Cubic Hf3AuN from first principles

The starting structure is a calculated one, made by putting other elements into a structure from the Materials Project or the Crystallography Open Database and relaxing it with the learned potential PET-OMat.

Structure relaxed by r2SCAN in our DFT code. Also run on that structure: the hybrid HSE06 (our DFT code). Relaxed separately: PBEsol (VASP) and the machine-learned potential PET-OMat-S.

Computing times, on virtual CPUs of a shared AMD EPYC server
Method | k-points | One run
r2SCAN (our DFT code) | 9×9×9 | 24 s on 1 CPU
r2SCAN (VASP) | 9×9×9 | not given
PBEsol (VASP) | 9×9×9 | not given
r2SCAN+D3(BJ)-ATM (our DFT code) | 9×9×9 | 14 s on 1 CPU
OFR2 (VASP) | 9×9×9 | not given
HSE06 (our DFT code) | 7×7×7 | 32 s on 4 CPUs
PET-OMat-S | n/a | under 1 s on 1 CPU
One run is the wall time to compute the 5-atom cell from scratch, at fixed geometry with those k-points, plus any analysis of its bands, orbitals and charges, which differs between methods.

HSE06 tends to make a metal's bands too wide and its moments too large, so a GGA is often nearer to measurement. The density of states is a broadened average over interpolated bands, and can be 20% or more from the value at the Fermi level itself.

The crystal is cubic (Pm-3m). Its primitive cell in JSON:
{"lattice_angstrom": [[0.0, -3.1009, 3.1009], [0.0, 3.1009, 3.1009], [-4.3853, 0.0, 0.0]], "species": ["N", "Hf", "Hf", "Hf", "Au"], "fractional": [[0.5, 0.5, 0.5], [0.0, 0.5, 0.5], [0.5, 0.0, 0.5], [0.5, 0.5, 0.0], [0.0, 0.0, 0.0]]}

Formation energy (eV/atom): r2SCAN gives −1.004, PBEsol gives −1.064, PET-OMat-S gives −0.975
Volume per atom (Å³): r2SCAN gives 16.87, PBEsol gives 16.48, PET-OMat-S gives 17.05
Bulk modulus (GPa): PBEsol gives 192, PET-OMat-S gives 171
Density of states at E_F (states/eV per atom): r2SCAN gives 0.49, HSE06 gives 0.35, PBEsol gives 0.52
Shear modulus (GPa): PBEsol gives 93, PET-OMat-S gives 75
Debye temperature from elasticity (K): PBEsol gives 325, PET-OMat-S gives 294

It has no band gap in r2SCAN, and the states at the Fermi level are mainly Hf d. It has none in HSE06 either.

At 0 K, PBEsol finds no imaginary vibration at the zone centre, though PET-OMat-S finds it unstable, with imaginary vibration in a supercell of 40 atoms (down to 33i cm⁻¹).